CuCo7 (Cmm2)

CuCo7 was built from FeCo7 (Cmm2; itself made from Co by substitution) by replacing Fe by Cu.

We optimised the atoms and lattice with plane-wave PBE in Quantum ESPRESSO, keeping the symmetry. For comparison we relaxed it with the machine-learned potential PET-OMat-S.

Computing times, on virtual CPUs of a shared server
Method | k-points | One run
PBE (Quantum ESPRESSO) | 9×9×9 | 3.7 min on 16 CPUs
PET-OMat-S | n/a | under 1 s on 1 CPU
One run is the wall time to compute the 8-atom cell from scratch, at fixed geometry with those k-points, plus any analysis of its bands, orbitals and charges, which differs between methods.

The density of states is a broadened average over interpolated bands, and can be 20% or more from the value at the Fermi level itself. The spins were started parallel, and another order may lie lower.

Property | PBE | PET-OMat-S
Formation energy (eV/atom) | 0.065 | 0.059
Spin moment per atom (μB) | 1.47 | n/a
Volume per atom (Å³) | 10.98 | 10.93
Bulk modulus (GPa) | n/a | 176
Density of states at E_F (states/eV per atom) | 0.96 | n/a

It has no band gap in PBE, and the states at the Fermi level are mainly Co d.

At 0 K, PET-OMat-S finds no imaginary vibration in a supercell of 64 atoms. In PBE it is unstable against its elements.

The crystal is orthorhombic (Cmm2). Its primitive cell in fractional coordinates:
a, b, c = 4.758, 4.758, 4.339 Å; α, β, γ = 90°, 90°, 116.6°
Cu 0 0 0.8352
Co 0.7472 0.7472 0.3358
Co 0.2521 0.7479 0.1666
Co 0.2528 0.2528 0.3358
Co 0.7479 0.2521 0.1666
Co 0.5 0.5 0.8294
Co 0 0.5 0.6652
Co 0.5 0 0.6652